Computed properties of HgInSe (P-6m2)

This crystal was built from HgAlSe (P-6m2) by replacing Al by In.

Method
r2SCAN: meta-GGA DFT (VASP), gave the structure
HSE06: hybrid DFT (VASP), at the r2SCAN geometry
PBEsol: plane-wave DFT (VASP), relaxed for itself
MACE-MPA-0: machine-learned potential, relaxed for itself

Computing times, on virtual CPUs of a shared Intel Xeon server
Method | k-points | One run
r2SCAN (VASP) | 13×13×3 | not given
r2SCAN (GPAW) | 13×13×3 | 4.6 min on 8 CPUs
PBEsol (VASP) | 13×13×3 | not given
MVS (VASP) | 13×13×3 | not given
TPSS (VASP) | 13×13×3 | not given
PBE0-1/3 (VASP) | 7×7×2 | not given
HSE06 (VASP) | 7×7×2 | not given
MACE-MPA-0 | n/a | under 1 s on 1 CPU
One run is the wall time to compute the 6-atom cell from scratch, at fixed geometry with those k-points, plus any analysis of its bands, orbitals and charges, which differs between methods.

Spin-orbit coupling is left out of the properties listed below, though the crystal holds Hg.

Properties
Property | Method and value
Band gap (eV) | r2SCAN gives 0.37, HSE06 gives 0.68, PBEsol gives 0.00
Formation energy (eV/atom) | r2SCAN gives −0.362, PBEsol gives −0.208, MACE-MPA-0 gives −0.302
Volume per atom (Å³) | r2SCAN gives 32.86, PBEsol gives 30.80, MACE-MPA-0 gives 36.28
Bulk modulus (GPa) | MACE-MPA-0 gives 15
Harmonic-mean electron mass (m_e) | r2SCAN gives 0.568
Harmonic-mean hole mass (m_e) | r2SCAN gives 0.23

In r2SCAN the gap is indirect; the conduction edge is mainly Hg p and Se p. In GPAW, r2SCAN gives a harmonic-mean hole mass of 0.30 m_e. PBE0-1/3 typically makes a semiconductor's gap 1.1 eV too wide. The hybrid PBE0-1/3 in the program VASP disagrees on the band gap, giving 1.61 eV. Local-orbital LDA in the program SIESTA disagrees on the volume per atom, giving 27.33 Å³.

Stability
At 0 K, r2SCAN finds a vibration that is very soft or unstable.

Structure
The crystal is hexagonal (P-6m2). Its primitive cell in POSCAR format:
HgInSe
1.0
4.0001 0 0
-2.0001 3.4642 0
0 0 14.2296
In Se Hg
2 2 2
Direct
0 0 0.1942
0 0 0.8058
0.3333 0.6667 0.2854
0.3333 0.6667 0.7146
0 0 0
0 0 0.5